Crystal record: Sn6Te4S5 (P1)

This crystal was built from Sn2Te3 (R-3m) by replacing 55.6% of the Te by S in an ordered pattern.

r2SCAN+rVV10: meta-GGA DFT (VASP), gave the structure
rev-vdW-DF2: plane-wave DFT (VASP), relaxed for itself

Computing times, on virtual CPUs of a shared Intel Xeon server
Method | k-points | One run
r2SCAN+rVV10 (VASP) | 5×5×3 | 3 min on 16 CPUs
rev-vdW-DF2 (VASP) | 5×5×3 | 3.7 min on 12 CPUs
OFR2 (VASP) | 5×5×3 | 2.5 min on 8 CPUs
One run is the wall time to compute the 15-atom cell from scratch, at fixed geometry with those k-points, plus any analysis of its bands, orbitals and charges, which differs between methods.

The formation energy's elemental references include the S8 molecule. The density of states is a broadened average over interpolated bands, and can be 20% or more from the value at the Fermi level itself. The k-mesh alone changes the proportions of a cell here by 1.3%, so axial ratios and single lattice constants are uncertain by about that much.

The crystal is triclinic (P1). Its primitive cell in fractional coordinates:
a, b, c = 7.038, 6.997, 9.915 Å; α, β, γ = 83.74°, 77.6°, 59.3°
Sn 0.3712 0.0079 0.8149
Sn 0.7095 0.3414 0.8143
Sn 0.0701 0.6732 0.8231
Sn 0.9489 0.3223 0.1911
Sn 0.2711 0.6489 0.1838
Sn 0.6239 0.0044 0.1881
S 0.9985 0.9876 0.0034
S 0.3335 0.3476 0.0048
S 0.9096 0.6636 0.3204
S 0.5669 0.3278 0.3214
S 0.4226 0.6734 0.6846
Te 0.6638 0.669 0.0034
Te 0.2392 0.9764 0.3692
Te 0.7706 0.0033 0.6415
Te 0.1008 0.3532 0.6359

Formation energy (eV/atom): r2SCAN+rVV10 gives −0.351, rev-vdW-DF2 gives −0.349
Volume per atom (Å³): r2SCAN+rVV10 gives 27.34, rev-vdW-DF2 gives 27.28
Density of states within 0.4 eV of E_F (states/eV per atom): r2SCAN+rVV10 gives 0.37, rev-vdW-DF2 gives 0.43

It has no band gap in r2SCAN+rVV10, and the states at the Fermi level are mainly Sn s, Te p and S p.

Its r2SCAN+rVV10 energy of mixing from Sn2Te3 and Sn2S3 in the R-3m structure is +30 meV/atom.